TiReSn2S8 (C2/m)

TiReSn2S8 was built from ZrMoSn2S8 (C2/m; itself made from SnS2 by substitution) by replacing Mo by Re, then replacing Zr by Ti.

Method
r2SCAN: meta-GGA DFT, gave the structure
HSE06: hybrid DFT, relaxed for itself
PBEsol: plane-wave DFT, relaxed for itself

Computing times, on virtual CPUs of a shared AMD EPYC server
Method | k-points | One run
r2SCAN | 6×6×6 | 1.9 min on 1 CPU
PBEsol | 6×6×6 | 67 s on 1 CPU
r2SCAN+D3(BJ) | 6×6×6 | 66 s on 1 CPU
HSE06 | 6×6×6 | 71 s on 8 CPUs
HSEsol+SOC | 6×6×6 | 6.7 min on 16 CPUs
One run is the wall time to compute the 12-atom cell from scratch, at fixed geometry with those k-points, plus any analysis of its bands, orbitals and charges, which differs between methods.

The formation energy's elemental references include the S8 molecule. HSE06 tends to make a metal's bands too wide and its moments too large, so a GGA is often nearer to measurement. The density of states is a broadened average over interpolated bands, and can be 20% or more from the value at the Fermi level itself.

Structure
The crystal is monoclinic (C2/m). Its primitive cell in POSCAR format:
TiReSn2S8
1.0
6.2479 -3.7433 0.2195
6.2479 3.7433 0.2195
-3.9514 0 5.5555
S Ti Re Sn
8 1 1 2
Direct
0.2273 0.2273 0.7355
0.2333 0.2333 0.2187
0.7721 0.2321 0.2589
0.2321 0.7721 0.2589
0.7727 0.7727 0.2645
0.7667 0.7667 0.7813
0.2279 0.7679 0.7411
0.7679 0.2279 0.7411
0 0 0
0 0 0.5
0.5 0 0.5
0 0.5 0.5

Properties
Property | r2SCAN | HSE06 | PBEsol
Formation energy (eV/atom) | −0.669 | −0.570 | −0.601
Volume per atom (Å³) | 22.20 | 22.13 | 21.55
Bulk modulus (GPa) | n/a | n/a | 37
Density of states within 0.4 eV of E_F (states/eV per atom) | 0.48 | 0.36 | 0.47
Shear modulus (GPa) | n/a | n/a | 22
Debye temperature from elasticity (K) | n/a | n/a | 259

It has no band gap in r2SCAN, and the states at the Fermi level are mainly Re d and S p. It has none in HSE06 or HSEsol+SOC either.

Stability
At 0 K, r2SCAN finds it unstable, with imaginary vibration at the zone centre (down to 35i cm⁻¹).